NaLiTiCrSe4 (P2/m)

NaLiTiCrSe4 was built from Na2TiCrSe4 (P2/m) by making a 1 + 1 superlattice of Na and Li (010) planes ({11-20} on the underlying hexagonal axes).

How was it computed?
We optimised the atoms and lattice with plane-wave r2SCAN in VASP, keeping the symmetry. For comparison we relaxed it with PBEsol (GPAW) and the machine-learned potential MACE-MPA-0.

Computing times, on virtual CPUs of a shared Intel Xeon server
Method | k-points | One run
r2SCAN (VASP) | 10×6×5 | not given
r2SCAN (GPAW) | 10×6×5 | 12 min on 8 CPUs
PBEsol (GPAW) | 10×6×5 | 1.8 min on 8 CPUs
LAK (VASP) | 10×6×5 | not given
MN15-L (VASP) | 10×6×5 | not given
HSE06 (VASP) | 6×3×3 | not given
MACE-MPA-0 | n/a | under 1 s on 1 CPU
PBEsol+DMFT (w2dynamics) | 10×6×6 | not given
One run is the wall time to compute the 8-atom cell from scratch, at fixed geometry with those k-points, plus any analysis of its bands, orbitals and charges, which differs between methods. DMFT's k-points and times are for primitive cells, which can have fewer atoms, and one run covers its bands and all the iterations of its loop.

r2SCAN tends to overstate a metal's moments. The density of states is a broadened average over interpolated bands, and can be 20% or more from the value at the Fermi level itself. The spins were started parallel, and another order may lie lower.

What does the calculation predict?
Property | Method and value
Formation energy (eV/atom) | r2SCAN gives −1.236, MACE-MPA-0 gives −0.993
Spin moment per atom (μB) | r2SCAN gives 0.50, PBEsol gives 0.49
Volume per atom (Å³) | r2SCAN gives 19.99, PBEsol gives 19.37, MACE-MPA-0 gives 20.20
Bulk modulus (GPa) | MACE-MPA-0 gives 47
Density of states within 0.4 eV of E_F (states/eV per atom) | r2SCAN gives 0.33, PBEsol gives 0.44

It has no band gap in r2SCAN, and the states at the Fermi level are mainly Ti d. r2SCAN-L in the program VASP has no result, as it failed a test of convergence. Dynamical mean-field theory (PBEsol+DMFT in w2dynamics; U = 4.5 eV and J = 0.7 eV on Cr d; U = 3.7 eV and J = 0.57 eV on Ti d; a static U of 3 eV on Se p) describes the paramagnet at 600 K. Such results depend on U and J, and some true Mott insulators stay metals. The paramagnet is a metal whose carriers scatter off the localised d electrons of Cr, so no mass enhancement is given. It has unscreened d moments of up to 3.4 μB.

What is known of its stability?
At 0 K, MACE-MPA-0 finds no imaginary vibration in a supercell of 32 atoms.

Where are the atoms?
data_NaLiTiCrSe4
_symmetry_space_group_name_H-M 'P2/m'
_symmetry_Int_Tables_number 10
_cell_length_a 6.526
_cell_length_b 3.746
_cell_length_c 6.885
_cell_angle_alpha 90
_cell_angle_beta 108.21
_cell_angle_gamma 90
loop_
_atom_site_label
_atom_site_fract_x
_atom_site_fract_y
_atom_site_fract_z
Li1 0 0 0
Na1 0.5 0.5 0
Ti1 0.5 0 0.5
Cr1 0 0.5 0.5
Se1 0.2311 0 0.7146
Se2 0.2509 0.5 0.278